Relaxed structures: BaFeCoAs2

Films of BaFeCoAs2 with (100) faces were cut to different thicknesses. Each has the bulk's composition, and bare surfaces. The in-plane lattice was held at the bulk's, and all atoms relaxed.

The (100) surface of BaFeCoAs2 (I-4m2), 3.9 Å film, relaxed in PBE (GPAW) (doubtful):
10
Lattice="12.8977 0 0 0 3.9244 0 0 0 14.9607" pbc="T T F"
As 2.42 1.962 5.854
As 10.44 1.962 6.112
Fe 3.333 0 6.651
Co 9.565 0 6.925
Ba 0.038 0 7.39
Ba 6.487 1.962 7.57
Co 3.116 1.962 8.036
Fe 9.782 1.962 8.31
As 3.991 0 8.849
As 8.869 0 9.107

The (100) surface of BaFeCoAs2 (I-4m2), 5.9 Å film, relaxed in PBE (GPAW) (doubtful):
15
Lattice="12.8977 0 0 0 3.9244 0 0 0 16.9213" pbc="T T F"
Ba 6.575 1.962 6.252
As 10.597 1.962 6.433
As 2.21 1.962 6.51
Fe 3.363 0 6.729
Co 9.505 0 6.703
As 4.816 0 8.461
As 8.107 0 8.461
Ba 12.842 0 8.461
Co 3.508 1.962 8.461
Fe 9.409 1.962 8.461
Fe 3.363 0 10.192
Co 9.505 0 10.218
As 2.21 1.962 10.412
As 10.597 1.962 10.489
Ba 6.575 1.962 10.669

The (100) surface of BaFeCoAs2 (I-4m2), 7.8 Å film, relaxed in PBE (GPAW) (doubtful):
20
Lattice="12.8977 0 0 0 3.9244 0 0 0 18.882" pbc="T T F"
As 2.609 1.962 6.245
As 10.187 1.962 6.419
Ba 6.586 1.962 6.499
Fe 3.644 0 6.779
Co 9.208 0 6.986
Ba 12.831 0 7.619
Co 3.508 1.962 8.435
Fe 9.431 1.962 8.667
As 4.766 0 8.77
As 8.167 0 9
As 1.718 1.962 9.882
As 11.215 1.962 10.112
Fe 2.982 0 10.215
Co 9.957 0 10.447
Ba 6.382 1.962 11.263
Co 2.759 1.962 11.896
Fe 10.093 1.962 12.103
Ba 0.137 0 12.383
As 3.738 0 12.463
As 9.058 0 12.637
